Relaxed structures: InTe

Shear strain was applied to InTe between [100] and [001]. The strain is the decrease of the right angle between them, in hundredths of a radian. Only the atoms relaxed in the strained cells.

InTe (I4/mcm), +1.5% shear strain between [100] and [001], relaxed in PBE (VASP):
{"group": "C2/c", "cell": {"a": 11.175, "b": 8.629, "c": 7.231, "beta": 129.46}, "sites": [["In", "4e", 0, 0.0003, 0.25], ["In", "4e", 0, 0.4989, 0.25], ["Te", "8f", 0.1816, 0.3183, 0.6796]]}

InTe (I4/mcm), +3% shear strain between [100] and [001], relaxed in PBE (VASP):
{"group": "C2/c", "cell": {"a": 11.092, "b": 8.629, "c": 7.232, "beta": 128.95}, "sites": [["In", "4e", 0, 0, 0.25], ["In", "4e", 0, 0.4974, 0.25], ["Te", "8f", 0.1813, 0.3182, 0.6779]]}

InTe (I4/mcm), +4.5% shear strain between [100] and [001], relaxed in PBE (VASP):
{"group": "C2/c", "cell": {"a": 11.009, "b": 8.629, "c": 7.233, "beta": 128.44}, "sites": [["In", "4e", 0, 0.0012, 0.75], ["In", "4e", 0, 0.4963, 0.25], ["Te", "8f", 0.1813, 0.3181, 0.6758]]}
